Relaxed structures: Al2NP

Superlattices of Al2NP and Ga2NP were built with (11-20) interfaces. Each has n planes of Al and then n of Ga, and n was varied. Indices refer to the conventional cell of the ordered crystal (P3m1). Each stands free: its atoms and lattice relaxed, so the two kinds of layer share one in-plane lattice. The two pure crystals are given unstrained, in the same structure.

AlGaNP (Pm), 3 + 3 superlattice, relaxed in PBE (VASP):
{"group": "Pm", "cell": {"a": 5.854, "b": 10.574, "c": 6.088, "beta": 90.01}, "sites": [["Al", "1b", 0.0481, 0.5, 0.3314], ["Al", "1b", 0.4589, 0.5, 0.9949], ["Al", "2c", 0.0499, 0.338, 0.8307], ["Al", "2c", 0.4589, 0.3377, 0.4988], ["Ga", "1a", 0.0402, 0, 0.836], ["Ga", "1a", 0.4739, 0, 0.5051], ["Ga", "2c", 0.0401, 0.1709, 0.3355], ["Ga", "2c", 0.4736, 0.1693, 0.004], ["N", "1a", 0.3786, 0, 0.8389], ["N", "1b", 0.3739, 0.5, 0.3284], ["N", "2c", 0.3739, 0.3425, 0.8246], ["N", "2c", 0.3795, 0.1748, 0.3404], ["P", "1a", 0.8785, 0, 0.4973], ["P", "1b", 0.8665, 0.5, 0.0021], ["P", "2c", 0.8665, 0.337, 0.5023], ["P", "2c", 0.8782, 0.1707, 0.9967]]}
